Relaxed structures: HgIrF6

In HgIrF6, every Hg atom was replaced by Mg, Zn or Cd. Each began in the structure of HgIrF6, and the atoms and the lattice relaxed within its symmetry.

HgIrF6 (R-3), spin-polarized, relaxed in r2SCAN+D3(BJ) (our DFT code):
{"group": "R-3", "cell": {"a": 5.118, "c": 14.818}, "sites": [["F", "18f", 0.0136, 0.3782, 0.0893], ["Hg", "3a", 0, 0, 0], ["Ir", "3b", 0, 0, 0.5]]}

HgIrF6 (R-3), spin-polarized, relaxed in LDA (SIESTA):
{"group": "R-3", "cell": {"a": 5.0, "c": 13.514}, "sites": [["F", "18f", 0.0122, 0.3958, 0.9125], ["Hg", "3a", 0, 0, 0], ["Ir", "3b", 0, 0, 0.5]]}

MgIrF6 (R-3), spin-polarized, relaxed in PBEsol (our DFT code) (doubtful: two programs disagree under PBEsol):
{"group": "R-3", "cell": {"a": 5.12, "c": 13.617}, "sites": [["F", "18f", 0.0063, 0.3817, 0.2493], ["Ir", "3b", 0, 0, 0.5], ["Mg", "3a", 0, 0, 0]]}

MgIrF6 (R-3), spin-polarized, relaxed in r2SCAN+D3(BJ) (our DFT code):
{"group": "R-3", "cell": {"a": 4.964, "c": 13.678}, "sites": [["F", "18f", 0.0056, 0.3623, 0.2498], ["Ir", "3b", 0, 0, 0.5], ["Mg", "3a", 0, 0, 0]]}

MgIrF6 (R-3), spin-polarized, relaxed in HSE06 (our DFT code):
{"group": "R-3", "cell": {"a": 5.199, "c": 13.603}, "sites": [["F", "18f", 0.0074, 0.6105, 0.2494], ["Ir", "3b", 0, 0, 0.5], ["Mg", "3a", 0, 0, 0]]}

MgIrF6 (R-3), spin-polarized, relaxed in LDA (SIESTA):
{"group": "R-3", "cell": {"a": 4.756, "c": 13.473}, "sites": [["F", "18f", 0.0005, 0.6611, 0.0838], ["Ir", "3b", 0, 0, 0.5], ["Mg", "3a", 0, 0, 0]]}

ZnIrF6 (R-3), spin-polarized, relaxed in PBEsol (our DFT code):
{"group": "R-3", "cell": {"a": 5.036, "c": 13.743}, "sites": [["F", "18f", 0.0097, 0.3637, 0.2488], ["Ir", "3b", 0, 0, 0.5], ["Zn", "3a", 0, 0, 0]]}

ZnIrF6 (R-3), spin-polarized, relaxed in r2SCAN+D3(BJ) (our DFT code):
{"group": "R-3", "cell": {"a": 4.947, "c": 13.798}, "sites": [["F", "18f", 0.0096, 0.354, 0.2492], ["Ir", "3b", 0, 0, 0.5], ["Zn", "3a", 0, 0, 0]]}

ZnIrF6 (R-3), spin-polarized, relaxed in HSE06 (our DFT code):
{"group": "R-3", "cell": {"a": 5.165, "c": 13.762}, "sites": [["F", "18f", 0.0121, 0.6286, 0.2486], ["Ir", "3b", 0, 0, 0.5], ["Zn", "3a", 0, 0, 0]]}

ZnIrF6 (R-3), spin-polarized, relaxed in LDA (SIESTA):
{"group": "R-3", "cell": {"a": 4.762, "c": 13.317}, "sites": [["F", "18f", 0.0064, 0.657, 0.9162], ["Ir", "3b", 0, 0, 0.5], ["Zn", "3a", 0, 0, 0]]}

CdIrF6 (R-3), spin-polarized, relaxed in PBEsol (our DFT code):
{"group": "R-3", "cell": {"a": 5.187, "c": 14.555}, "sites": [["Cd", "3a", 0, 0, 0], ["F", "18f", 0.0025, 0.6983, 0.4218], ["Ir", "3b", 0, 0, 0.5]]}

CdIrF6 (R-3), spin-polarized, relaxed in r2SCAN+D3(BJ) (our DFT code):
{"group": "R-3", "cell": {"a": 5.086, "c": 14.622}, "sites": [["Cd", "3a", 0, 0, 0], ["F", "18f", 0.0146, 0.6997, 0.4215], ["Ir", "3b", 0, 0, 0.5]]}

CdIrF6 (R-3), spin-polarized, relaxed in HSE06 (our DFT code):
{"group": "R-3", "cell": {"a": 5.382, "c": 14.499}, "sites": [["Cd", "3a", 0, 0, 0], ["F", "18f", 0.0222, 0.3015, 0.5781], ["Ir", "3b", 0, 0, 0.5]]}

CdIrF6 (R-3), spin-polarized, relaxed in LDA (SIESTA):
{"group": "R-3", "cell": {"a": 4.907, "c": 13.859}, "sites": [["Cd", "3a", 0, 0, 0], ["F", "18f", 0.0077, 0.3787, 0.9132], ["Ir", "3b", 0, 0, 0.5]]}

CdIrF6 (R-3), held on the lattice of HgIrF6, spin-polarized, relaxed in r2SCAN (our DFT code):
{"group": "R-3", "cell": {"a": 5.163, "c": 14.852}, "sites": [["Cd", "3a", 0, 0, 0], ["F", "18f", 0.001, 0.6976, 0.4222], ["Ir", "3b", 0, 0, 0.5]]}

CdIrF6 (R-3), held on the lattice of HgIrF6, spin-polarized, relaxed in PBEsol (our DFT code):
{"group": "R-3", "cell": {"a": 5.179, "c": 14.904}, "sites": [["Cd", "3a", 0, 0, 0], ["F", "18f", 0.0039, 0.7002, 0.5774], ["Ir", "3b", 0, 0, 0.5]]}

CdIrF6 (R-3), held on the lattice of HgIrF6, spin-polarized, relaxed in r2SCAN+D3(BJ) (our DFT code):
{"group": "R-3", "cell": {"a": 5.118, "c": 14.818}, "sites": [["Cd", "3a", 0, 0, 0], ["F", "18f", 0.007, 0.6982, 0.422], ["Ir", "3b", 0, 0, 0.5]]}

CdIrF6 (R-3), held on the lattice of HgIrF6, spin-polarized, relaxed in HSE06 (our DFT code):
{"group": "R-3", "cell": {"a": 5.374, "c": 14.762}, "sites": [["Cd", "3a", 0, 0, 0], ["F", "18f", 0.0274, 0.7243, 0.5774], ["Ir", "3b", 0, 0, 0.5]]}

CdIrF6 (R-3), held on the lattice of HgIrF6, spin-polarized, relaxed in LDA (SIESTA):
{"group": "R-3", "cell": {"a": 4.996, "c": 13.535}, "sites": [["Cd", "3a", 0, 0, 0], ["F", "18f", 0.0048, 0.3759, 0.9134], ["Ir", "3b", 0, 0, 0.5]]}
